Relaxed structures: MgGa2SnN4

In MgGa2SnN4, one N atom in 16 (next to 3 Ga and 1 Mg) was replaced by C, P or As. All runs used one cell of 32 atoms, in which the atoms and the lattice relaxed.

C substituting for N (next to 3 Ga and 1 Mg) in MgGa2SnN4 (Pm), 1 in 16, spin-polarized, relaxed in HSE06:
32
Lattice="-5.3163 0 5.7578 5.3248 0 5.7657 5.3205 6.6287 0.004" pbc="T T T"
Sn -0.021 0.004 0.048
N -0.699 0.007 1.919
Ga 2.688 3.26 1.948
N 2.089 1.63 2.878
Mg 0.004 1.654 2.86
C 2.185 4.972 2.867
Mg 5.309 4.972 2.863
Ga -2.669 1.648 4.725
Ga 2.652 1.667 4.729
N -0.703 1.656 4.801
N 4.618 1.658 4.805
Ga 2.65 4.972 4.798
N 4.626 4.972 4.823
Ga 7.963 4.972 4.752
N 2.078 0.021 5.722
N 7.398 3.293 5.726
N -3.245 0.011 5.776
Sn -0.01 0.005 5.806
Sn -0.017 3.31 5.81
N 2.076 3.303 5.78
Sn 5.311 3.309 5.81
N -0.69 0.01 7.679
Ga 2.692 0.054 7.71
N -0.694 3.307 7.68
Ga 2.698 3.316 7.745
N 4.63 3.304 7.683
Ga 2.698 6.627 7.745
Mg 0.008 1.661 8.622
N 2.094 1.684 8.639
N 2.103 4.972 8.646
Mg 5.218 4.972 8.618
N 4.621 4.972 10.575

C substituting for N (next to 3 Ga and 1 Mg) in MgGa2SnN4 (Pm), 1 in 16, spin-polarized, relaxed in PBEsol:
32
Lattice="-5.3287 0 5.7609 5.3363 0 5.7679 5.3325 6.6293 0.0035" pbc="T T T"
Sn -0.02 0.003 0.049
N -0.706 0.008 1.928
Ga 2.689 3.267 1.95
N 2.093 1.63 2.877
Mg 0.009 1.655 2.863
C 2.19 4.972 2.862
Mg 5.32 4.972 2.865
Ga -2.677 1.647 4.728
Ga 2.656 1.667 4.732
N -0.712 1.656 4.794
N 4.62 1.659 4.797
Ga 2.651 4.972 4.788
N 4.628 4.972 4.815
Ga 7.978 4.972 4.752
N 2.091 0.021 5.728
N 7.423 3.293 5.731
N -3.244 0.01 5.781
Sn -0.009 0.005 5.813
Sn -0.017 3.311 5.813
N 2.088 3.304 5.784
Sn 5.323 3.31 5.816
N -0.697 0.01 7.693
Ga 2.692 0.048 7.714
N -0.703 3.306 7.692
Ga 2.703 3.319 7.748
N 4.636 3.305 7.696
Ga 2.703 6.625 7.748
Mg 0.012 1.66 8.628
N 2.097 1.684 8.642
N 2.099 4.972 8.649
Mg 5.261 4.972 8.622
N 4.622 4.972 10.568

C substituting for N (next to 3 Ga and 1 Mg) in MgGa2SnN4 (Pm), 1 in 16, spin-polarized, relaxed in r2SCAN:
32
Lattice="-5.3273 0 5.7597 5.3361 0 5.7678 5.3317 6.6329 0.004" pbc="T T T"
Sn -0.021 0.004 0.049
N -0.704 0.008 1.927
Ga 2.692 3.265 1.95
N 2.091 1.631 2.877
Mg 0.005 1.655 2.862
C 2.188 4.975 2.866
Mg 5.321 4.975 2.864
Ga -2.674 1.649 4.725
Ga 2.658 1.667 4.73
N -0.71 1.657 4.796
N 4.622 1.659 4.8
Ga 2.655 4.975 4.794
N 4.629 4.975 4.817
Ga 7.98 4.975 4.751
N 2.088 0.021 5.725
N 7.42 3.295 5.729
N -3.245 0.011 5.779
Sn -0.009 0.005 5.81
Sn -0.017 3.313 5.813
N 2.086 3.305 5.783
Sn 5.322 3.311 5.814
N -0.694 0.01 7.689
Ga 2.697 0.051 7.714
N -0.7 3.309 7.69
Ga 2.706 3.319 7.749
N 4.638 3.307 7.693
Ga 2.706 6.631 7.749
Mg 0.01 1.662 8.625
N 2.095 1.685 8.641
N 2.102 4.975 8.648
Mg 5.245 4.975 8.621
N 4.626 4.975 10.571

P substituting for N (next to 3 Ga and 1 Mg) in MgGa2SnN4 (Pm), 1 in 16, relaxed in HSE06:
32
Lattice="-5.3973 0 5.8025 5.388 0 5.7938 5.3927 6.679 -0.0043" pbc="T T T"
N -0.628 0.04 1.9
Ga 2.847 3.149 1.878
N 2.129 1.638 2.895
Mg 0.036 1.695 2.876
P 1.97 5.009 2.862
Mg 5.368 5.009 2.871
Ga -2.678 1.645 4.743
Ga 2.715 1.695 4.739
N -0.699 1.66 4.824
N 4.694 1.68 4.82
Ga 8.029 5.009 4.819
N 4.746 5.009 4.893
Ga 2.772 5.009 4.977
N 2.107 0.067 5.743
N 7.499 3.273 5.739
N -3.291 0.019 5.833
Sn 0.002 3.341 5.805
N 2.102 3.321 5.828
Sn 0.002 6.678 5.805
Sn 0.01 0.024 5.883
Sn 5.403 3.316 5.878
N -0.794 0.057 7.706
Ga 2.842 0.19 7.676
N -0.633 3.3 7.698
N 4.599 3.283 7.702
Ga -2.713 0.016 7.792
Ga 2.68 3.323 7.787
Mg 0.032 1.644 8.674
N 2.124 1.701 8.693
N 2.148 5.009 8.717
Mg 4.915 5.009 8.669
N 4.588 5.009 10.695

P substituting for N (next to 3 Ga and 1 Mg) in MgGa2SnN4 (Pm), 1 in 16, relaxed in PBEsol:
32
Lattice="-5.4122 0 5.8053 5.402 0 5.7958 5.4071 6.6793 -0.0047" pbc="T T T"
N -0.632 0.038 1.909
Ga 2.857 3.153 1.878
N 2.133 1.642 2.896
Mg 0.042 1.696 2.878
P 1.967 5.009 2.861
Mg 5.391 5.009 2.872
Ga -2.684 1.643 4.746
Ga 2.723 1.697 4.742
N -0.708 1.658 4.815
N 4.699 1.682 4.811
Ga 8.047 5.009 4.823
N 4.752 5.009 4.881
Ga 2.779 5.009 4.975
N 2.121 0.068 5.748
N 7.528 3.272 5.743
Sn -5.404 0 5.813
N -3.291 0.02 5.838
Sn 0.004 3.34 5.808
N 2.116 3.32 5.833
Sn 0.012 0.023 5.888
Sn 5.419 3.317 5.883
N -0.802 0.06 7.717
Ga 2.852 0.187 7.679
N -0.637 3.302 7.709
N 4.605 3.279 7.712
Ga -2.722 0.018 7.794
Ga 2.685 3.322 7.789
Mg 0.037 1.644 8.678
N 2.128 1.698 8.697
N 2.151 5.009 8.72
Mg 4.921 5.009 8.673
N 4.591 5.009 10.692

P substituting for N (next to 3 Ga and 1 Mg) in MgGa2SnN4 (Pm), 1 in 16, relaxed in r2SCAN:
32
Lattice="-5.4097 0 5.8047 5.4011 0 5.7968 5.4054 6.6839 -0.004" pbc="T T T"
Sn 5.413 6.683 0.004
N -0.633 0.039 1.908
Ga 2.854 3.155 1.881
N 2.131 1.64 2.896
Mg 0.038 1.696 2.877
P 1.976 5.013 2.864
Mg 5.385 5.013 2.874
Ga -2.683 1.646 4.744
Ga 2.722 1.696 4.74
N -0.706 1.661 4.818
N 4.699 1.681 4.814
Ga 8.048 5.013 4.82
N 4.752 5.013 4.887
Ga 2.779 5.013 4.975
N 2.118 0.067 5.746
N 7.524 3.275 5.742
N -3.291 0.019 5.837
Sn 0.003 3.343 5.809
N 2.114 3.323 5.833
Sn 0.011 0.024 5.886
Sn 5.416 3.318 5.882
N -0.798 0.058 7.716
Ga 2.85 0.187 7.682
N -0.637 3.303 7.709
N 4.608 3.284 7.712
Ga -2.717 0.017 7.795
Ga 2.689 3.325 7.791
Mg 0.033 1.646 8.678
N 2.127 1.702 8.696
N 2.15 5.013 8.719
Mg 4.93 5.013 8.674
N 4.593 5.013 10.694

As substituting for N (next to 3 Ga and 1 Mg) in MgGa2SnN4 (Pm), 1 in 16, relaxed in HSE06:
32
Lattice="-5.407 0 5.8159 5.3971 0 5.8067 5.4021 6.6961 -0.0046" pbc="T T T"
N -0.613 0.045 1.899
Ga 2.873 3.128 1.866
N 2.136 1.64 2.902
Mg 0.042 1.705 2.882
As 1.922 5.022 2.863
Mg 5.379 5.022 2.878
Ga -2.676 1.645 4.75
Ga 2.726 1.703 4.745
N -0.695 1.663 4.835
N 4.707 1.685 4.83
Ga 8.036 5.022 4.844
N 4.77 5.022 4.914
Ga 2.796 5.022 5.021
N 2.114 0.079 5.75
N 7.516 3.269 5.745
N 2.108 3.326 5.848
Sn 0.007 3.351 5.81
Sn 0.007 6.694 5.81
N -3.294 0.022 5.853
Sn 0.016 0.028 5.903
Sn 5.418 3.32 5.898
N -0.808 0.066 7.718
Ga 2.868 0.22 7.677
N -0.618 3.303 7.71
N 4.594 3.282 7.714
Ga -2.728 0.024 7.807
Ga 2.674 3.324 7.803
Mg 0.038 1.643 8.693
N 2.131 1.708 8.714
N 2.172 5.022 8.741
Mg 4.824 5.022 8.688
N 4.585 5.022 10.731

As substituting for N (next to 3 Ga and 1 Mg) in MgGa2SnN4 (Pm), 1 in 16, relaxed in PBEsol:
32
Lattice="-5.4214 0 5.8186 5.411 0 5.8089 5.4162 6.6966 -0.0048" pbc="T T T"
N -0.616 0.042 1.908
Ga 2.884 3.132 1.867
N 2.14 1.644 2.904
Mg 0.048 1.706 2.884
As 1.912 5.022 2.862
Mg 5.405 5.022 2.878
Ga 2.735 1.706 4.748
Ga -2.681 1.643 4.753
N -0.703 1.661 4.826
N 4.713 1.688 4.821
N 4.777 5.022 4.901
Ga 8.053 5.022 4.85
Ga 2.803 5.022 5.018
N 7.545 3.269 5.75
N 2.129 0.08 5.755
Sn 0.009 3.35 5.813
Sn 0.009 6.695 5.813
N -3.294 0.023 5.857
Sn 0.019 0.027 5.908
N 2.122 3.325 5.852
Sn 5.435 3.321 5.904
N -0.816 0.07 7.729
Ga 2.879 0.216 7.68
N -0.621 3.306 7.722
N 4.6 3.278 7.724
Ga -2.737 0.027 7.809
Ga 2.679 3.321 7.804
Mg 0.043 1.642 8.698
N 2.135 1.704 8.718
N 2.177 5.022 8.744
Mg 4.82 5.022 8.692
N 4.587 5.022 10.729

As substituting for N (next to 3 Ga and 1 Mg) in MgGa2SnN4 (Pm), 1 in 16, relaxed in r2SCAN:
32
Lattice="-5.4189 0 5.8182 5.4102 0 5.8101 5.4146 6.7013 -0.0041" pbc="T T T"
N -0.618 0.044 1.907
Ga 2.88 3.134 1.87
N 2.138 1.642 2.903
Mg 0.043 1.705 2.884
As 1.927 5.026 2.866
Mg 5.397 5.026 2.88
Ga 2.734 1.704 4.747
Ga -2.681 1.647 4.751
N -0.702 1.664 4.829
N 4.713 1.687 4.825
Ga 8.055 5.026 4.845
N 4.776 5.026 4.908
Ga 2.802 5.026 5.02
N 7.54 3.272 5.749
N 2.126 0.079 5.753
Sn 0.008 3.353 5.815
Sn 0.008 6.699 5.815
N -3.294 0.023 5.857
Sn 0.017 0.028 5.906
N 2.12 3.328 5.853
Sn 5.432 3.322 5.902
N -0.811 0.067 7.728
Ga 2.876 0.216 7.684
N -0.623 3.307 7.721
N 4.603 3.284 7.724
Ga -2.731 0.025 7.811
Ga 2.684 3.325 7.807
Mg 0.039 1.645 8.698
N 2.134 1.709 8.717
N 2.175 5.026 8.744
Mg 4.839 5.026 8.693
N 4.59 5.026 10.731
